Relaxed structures: Na4TlI5

Films of Na4TlI5 were cut with (001), (010) or (100) faces. Each has the bulk's composition, and bare surfaces. Indices refer to the conventional cell of the ordered crystal (Immm). On the cubic axes of the simpler crystal in which Na and Tl aren't told apart, (001) is of the type {110}, (010) is of the type {100} and (100) is of the type {110}. The in-plane lattice was held at the bulk's, and all atoms relaxed.

The (001) surface of Na4TlI5 (Immm), 11.5 Å film, relaxed in HSE06:
10
Lattice="6.7161 0.0003 0 -0.0002 4.6404 0 0 0 22.4571" pbc="T T F"
I 0 2.32 6.51
Na 3.358 2.32 6.663
I 3.358 0 8.623
Na 0 0 8.655
I 0 2.32 11.229
Tl 3.358 2.32 11.229
Na 0 0 13.803
I 3.358 0 13.834
Na 3.358 2.32 15.794
I 0 2.32 15.948

The (001) surface of Na4TlI5 (Immm), 11.5 Å film, relaxed in PBEsol:
10
Lattice="6.5822 0.0003 0 -0.0002 4.5712 0 0 0 22.4571" pbc="T T F"
I 0 2.286 6.592
Na 3.291 2.286 6.725
I 3.291 0 8.715
Na 0 0 8.75
I 0 2.286 11.229
Tl 3.291 2.286 11.229
Na 0 0 13.707
I 3.291 0 13.742
Na 3.291 2.286 15.732
I 0 2.286 15.865

The (001) surface of Na4TlI5 (Immm), 11.5 Å film, relaxed in r2SCAN:
10
Lattice="6.6776 0.0003 0 -0.0002 4.6156 0 0 0 22.4571" pbc="T T F"
I 0 2.308 6.528
Na 3.339 2.308 6.662
I 3.339 0 8.643
Na 0 0 8.693
I 0 2.308 11.229
Tl 3.339 2.308 11.229
Na 0 0 13.765
I 3.339 0 13.815
Na 3.339 2.308 15.796
I 0 2.308 15.929

The (001) surface of Na4TlI5 (Immm), 11.5 Å film, relaxed in r2SCAN+rVV10:
10
Lattice="6.601 0.0003 0 -0.0002 4.5625 0 0 0 22.4571" pbc="T T F"
I 0 2.281 6.563
Na 3.3 2.281 6.667
Na 0 0 8.738
I 3.3 0 8.668
I 0 2.281 11.229
Tl 3.3 2.281 11.229
Na 0 0 13.719
I 3.3 0 13.789
Na 3.3 2.281 15.79
I 0 2.281 15.894

The (010) surface of Na4TlI5 (Immm), 13.2 Å film, relaxed in r2SCAN+rVV10:
40
Lattice="4.5625 0 0 0 23.1866 0 0 0 22.8761" pbc="T T F"
Tl 2.282 11.593 6.157
I 0.001 0 6.501
I 0.001 8.981 6.473
I 0.001 14.205 6.473
I 0.001 4.522 6.598
I 0.001 18.664 6.598
Na 2.282 6.779 6.713
Na 2.282 16.408 6.713
Na 2.282 2.281 6.826
Na 2.282 20.905 6.826
I 2.282 11.593 9.476
Na 0.001 9.246 9.631
Na 0.001 13.94 9.631
Na 0.001 4.75 9.8
I 2.282 6.977 9.839
I 2.282 16.209 9.839
Na 0.001 18.437 9.8
Tl 0.001 0 9.926
I 2.282 2.54 9.979
I 2.282 20.647 9.979
I 0.001 9.053 12.898
I 0.001 14.133 12.898
I 0.001 4.616 13.037
Tl 2.282 11.593 12.95
I 0.001 18.57 13.037
Na 2.282 6.843 13.076
Na 2.282 16.343 13.076
Na 2.282 2.347 13.246
Na 2.282 20.84 13.246
I 0.001 0 13.401
Na 0.001 9.312 16.051
Na 0.001 13.874 16.051
Na 0.001 4.815 16.164
Na 0.001 18.372 16.164
I 2.282 7.071 16.278
I 2.282 16.115 16.278
I 2.282 2.612 16.403
I 2.282 11.593 16.375
I 2.282 20.575 16.403
Tl 0.001 0 16.719

The (100) surface of Na4TlI5 (Immm), 9.1 Å film, relaxed in HSE06:
40
Lattice="6.7161 0 0 0 23.4967 0 0 0 19.854" pbc="T T F"
I -0.001 2.578 6.201
I -0.001 20.919 6.201
I -0.001 7.083 6.485
Tl 3.357 11.748 6.518
I -0.001 16.414 6.485
Na 3.359 2.439 6.696
I -0.001 11.748 6.696
Na 3.359 21.057 6.696
Na 3.358 7.032 6.82
Na 3.358 16.464 6.82
Tl 0 0 8.36
Na 0 4.715 8.511
Na 0 18.782 8.511
I 3.358 0 8.579
Na -0.001 9.332 8.637
Na -0.001 14.164 8.637
I 3.358 4.68 8.795
I 3.357 9.302 8.837
I 3.357 14.195 8.837
I 3.358 18.817 8.795
I 0 2.446 11.017
I 0 21.05 11.017
I -0.001 7.068 11.059
I -0.001 16.428 11.059
Na 3.358 2.416 11.217
Na 3.358 21.081 11.217
Na 3.357 7.034 11.343
I 6.715 11.748 11.275
Na 3.357 16.463 11.343
Tl 3.357 11.748 11.493
Na -0.001 4.716 13.034
Na -0.001 18.781 13.034
I 3.358 0 13.158
Na 6.715 9.309 13.158
Na 6.715 14.188 13.158
Tl 0 0 13.336
I 3.358 4.666 13.369
I 3.358 18.831 13.369
I 3.358 9.171 13.653
I 3.358 14.326 13.653

The (100) surface of Na4TlI5 (Immm), 9.1 Å film, relaxed in PBEsol:
40
Lattice="6.5822 0 0 0 23.0939 0 0 0 19.854" pbc="T T F"
I 0 2.518 6.272
I 0 20.576 6.272
I 6.581 6.967 6.52
I 6.581 16.127 6.52
Tl 3.29 11.547 6.609
Na 3.292 2.389 6.745
I -0.001 11.547 6.677
Na 3.292 20.705 6.745
Na 3.29 6.934 6.819
Na 3.29 16.16 6.819
Tl 0 0 8.413
Na 0 4.647 8.567
Na 0 18.447 8.567
I 3.291 0 8.683
Na 6.581 9.201 8.671
Na 6.581 13.893 8.671
I 3.291 4.619 8.836
I 3.291 18.475 8.836
I 3.29 9.168 8.876
I 3.29 13.926 8.876
I 0 2.379 10.978
I 6.581 6.928 11.018
I 6.581 16.166 11.018
I 0 20.715 10.978
Na 3.291 2.346 11.183
I 6.581 11.547 11.17
Na 3.291 20.748 11.183
Na 3.29 6.9 11.287
Na 3.29 16.193 11.287
Tl 3.29 11.547 11.441
Na 0 4.613 13.035
Na 0 18.481 13.035
Na 6.581 9.158 13.109
Na 6.581 13.936 13.109
Tl 0 0 13.245
I 3.291 0 13.177
I 3.291 4.58 13.334
I 3.291 18.514 13.334
I 3.29 9.029 13.582
I 3.29 14.065 13.582

The (100) surface of Na4TlI5 (Immm), 9.1 Å film, relaxed in r2SCAN:
40
Lattice="6.6776 0 0 0 23.4139 0 0 0 19.854" pbc="T T F"
I 0 2.571 6.231
I 0 20.843 6.231
I -0.001 7.071 6.502
Tl 3.338 11.707 6.524
I -0.001 16.343 6.502
Na 3.339 2.428 6.706
I 6.677 11.707 6.719
Na 3.339 20.986 6.706
Na 3.338 7.02 6.801
Na 3.338 16.394 6.801
Tl 0 0 8.395
Na 0 4.712 8.548
Na 0 18.702 8.548
I 3.339 0 8.624
Na 6.677 9.311 8.679
Na 6.677 14.103 8.679
I 3.338 4.678 8.805
I 3.338 9.277 8.847
I 3.338 14.137 8.847
I 3.338 18.736 8.805
I 0 2.43 11.007
I -0.001 7.029 11.049
I -0.001 16.385 11.049
I 0 20.984 11.007
Na 3.339 2.396 11.175
I 6.677 11.707 11.23
Na 3.339 21.018 11.175
Na 3.338 6.995 11.306
Na 3.338 16.419 11.306
Tl 3.338 11.707 11.459
I 3.338 0 13.135
Na 0 4.687 13.053
Na 6.676 9.279 13.148
Na 6.676 14.135 13.148
Na 0 18.727 13.053
Tl 0 0 13.33
I 3.338 4.636 13.352
I 3.338 18.778 13.352
I 3.338 9.136 13.623
I 3.338 14.278 13.623

The (100) surface of Na4TlI5 (Immm), 9.1 Å film, relaxed in r2SCAN+rVV10:
40
Lattice="6.601 0 0 0 23.1866 0 0 0 19.854" pbc="T T F"
I 0 2.557 6.25
I 0 20.629 6.25
I -0.001 7.022 6.525
I -0.001 16.164 6.525
Tl 3.3 11.593 6.55
Na 3.3 2.408 6.706
Na 3.3 20.778 6.706
Na 3.3 6.969 6.793
I 6.6 11.593 6.76
Na 3.3 16.218 6.793
Tl 0 0 8.411
I 3.3 0 8.648
Na 0 4.678 8.573
Na 0 18.509 8.573
Na -0.001 9.227 8.728
Na -0.001 13.959 8.728
I 3.3 4.643 8.813
I 3.3 18.543 8.813
I 3.3 9.188 8.875
I 3.3 13.998 8.875
I 0 2.405 10.979
I -0.001 6.95 11.041
I -0.001 16.236 11.041
I 0 20.782 10.979
Na 3.3 2.366 11.126
Na 3.3 20.82 11.126
I 6.6 11.593 11.206
Na 3.3 6.915 11.281
Na 3.3 16.271 11.281
Tl 3.3 11.593 11.443
I 3.3 0 13.094
Na 0 4.625 13.061
Na 6.6 9.185 13.148
Na 6.6 14.002 13.148
Na 0 18.562 13.061
Tl 0 0 13.304
I 3.3 4.571 13.329
I 3.3 18.616 13.329
I 3.3 9.036 13.603
I 3.3 14.151 13.603
